Relaxed structures: In3ScO6

Biaxial strain was applied to In3ScO6 in the (0001) plane. Positive strain is tensile. The atoms and the rest of the lattice relaxed, so that the only stress is the imposed one.

In3ScO6 (R3), -0.75% biaxial strain in the (0001) plane, relaxed in PBEsol (VASP):
{"group": "R3", "cell": {"a": 5.423, "c": 14.621}, "sites": [["In", "3a", 0, 0, 0.1428], ["In", "3a", 0, 0, 0.3556], ["In", "3a", 0, 0, 0.6421], ["O", "9b", 0.0374, 0.679, 0.9166], ["O", "9b", 0.043, 0.3718, 0.4184], ["Sc", "3a", 0, 0, 0.8545]]}

In3ScO6 (R3), -2.25% biaxial strain in the (0001) plane, relaxed in PBEsol (VASP):
{"group": "R3", "cell": {"a": 5.341, "c": 14.861}, "sites": [["In", "3a", 0, 0, 0.1441], ["In", "3a", 0, 0, 0.3543], ["In", "3a", 0, 0, 0.6436], ["O", "9b", 0.037, 0.6795, 0.9165], ["O", "9b", 0.0425, 0.3711, 0.4183], ["Sc", "3a", 0, 0, 0.8534]]}

In3ScO6 (R3), -2.25% biaxial strain in the (0001) plane, other dimensions held, relaxed in PBEsol (VASP):
{"group": "R3", "cell": {"a": 5.341, "c": 14.494}, "sites": [["In", "3a", 0, 0, 0.1426], ["In", "3a", 0, 0, 0.3558], ["In", "3a", 0, 0, 0.6418], ["O", "9b", 0.038, 0.6795, 0.9167], ["O", "9b", 0.0434, 0.3721, 0.4184], ["Sc", "3a", 0, 0, 0.8545]]}
